Relaxed structures: SnGeO4

In SnGeO4, one Ge atom in 4 was replaced by Al, Sb or Bi. All runs used one cell of 24 atoms, in which the atoms and the lattice relaxed.

SnGeO4 (Cmmm), relaxed in PBE+D3 (SIESTA):
{"group": "Cmmm", "cell": {"a": 6.543, "b": 6.664, "c": 3.123}, "sites": [["Ge", "2a", 0, 0, 0], ["O", "4g", 0.2069, 0.5, 0], ["O", "4j", 0, 0.1825, 0.5], ["Sn", "2c", 0, 0.5, 0.5]]}

Al substituting for Ge in SnGeO4 (Cmmm), 1 in 4, relaxed in PBE (VASP):
{"group": "Immm", "cell": {"a": 6.54, "b": 6.631, "c": 12.335}, "sites": [["Al", "2a", 0, 0, 0], ["Ge", "2c", 0, 0, 0.5], ["Ge", "4i", 0, 0, 0.2477], ["O", "4e", 0.2102, 0.5, 0.5], ["O", "4f", 0.2074, 0.5, 0], ["O", "8l", 0, 0.1821, 0.3751], ["O", "8l", 0, 0.1838, 0.1264], ["O", "8m", 0.2079, 0.5, 0.2511], ["Sn", "4j", 0, 0.5, 0.1259], ["Sn", "4j", 0, 0.5, 0.377]]}

Al substituting for Ge in SnGeO4 (Cmmm), 1 in 4, relaxed in PBE+D3 (SIESTA):
{"group": "Immm", "cell": {"a": 6.552, "b": 6.644, "c": 12.464}, "sites": [["Al", "2a", 0, 0, 0], ["Ge", "2c", 0, 0, 0.5], ["Ge", "4i", 0, 0, 0.2475], ["O", "4e", 0.211, 0.5, 0.5], ["O", "4f", 0.2071, 0.5, 0], ["O", "8l", 0, 0.1819, 0.375], ["O", "8l", 0, 0.183, 0.1254], ["O", "8m", 0.2074, 0.5, 0.2512], ["Sn", "4j", 0, 0.5, 0.126], ["Sn", "4j", 0, 0.5, 0.3772]]}

Sb substituting for Ge in SnGeO4 (Cmmm), 1 in 4, relaxed in PBE+D3 (SIESTA):
{"group": "Immm", "cell": {"a": 6.666, "b": 6.749, "c": 12.729}, "sites": [["Ge", "2c", 0, 0, 0.5], ["Ge", "4i", 0, 0, 0.2572], ["O", "4e", 0.1944, 0.5, 0.5], ["O", "4f", 0.204, 0.5, 0], ["O", "8l", 0, 0.1825, 0.3772], ["O", "8l", 0, 0.1861, 0.1335], ["O", "8m", 0.2074, 0.5, 0.249], ["Sb", "2a", 0, 0, 0], ["Sn", "4j", 0, 0.5, 0.1256], ["Sn", "4j", 0, 0.5, 0.3715]]}

Bi substituting for Ge in SnGeO4 (Cmmm), 1 in 4, relaxed in PBE (VASP):
{"group": "Immm", "cell": {"a": 6.721, "b": 6.74, "c": 12.637}, "sites": [["Bi", "2a", 0, 0, 0], ["Ge", "2c", 0, 0, 0.5], ["Ge", "4i", 0, 0, 0.2583], ["O", "4e", 0.1844, 0.5, 0.5], ["O", "4f", 0.2006, 0.5, 0], ["O", "8l", 0, 0.181, 0.3784], ["O", "8l", 0, 0.1914, 0.1434], ["O", "8m", 0.2073, 0.5, 0.2496], ["Sn", "4j", 0, 0.5, 0.1274], ["Sn", "4j", 0, 0.5, 0.3706]]}

Bi substituting for Ge in SnGeO4 (Cmmm), 1 in 4, relaxed in PBE+D3 (SIESTA):
{"group": "Immm", "cell": {"a": 6.74, "b": 6.763, "c": 12.79}, "sites": [["Bi", "2a", 0, 0, 0], ["Ge", "2c", 0, 0, 0.5], ["Ge", "4i", 0, 0, 0.2589], ["O", "4e", 0.1829, 0.5, 0.5], ["O", "4f", 0.2005, 0.5, 0], ["O", "8l", 0, 0.181, 0.3785], ["O", "8l", 0, 0.1909, 0.1436], ["O", "8m", 0.2071, 0.5, 0.2493], ["Sn", "4j", 0, 0.5, 0.1271], ["Sn", "4j", 0, 0.5, 0.3702]]}
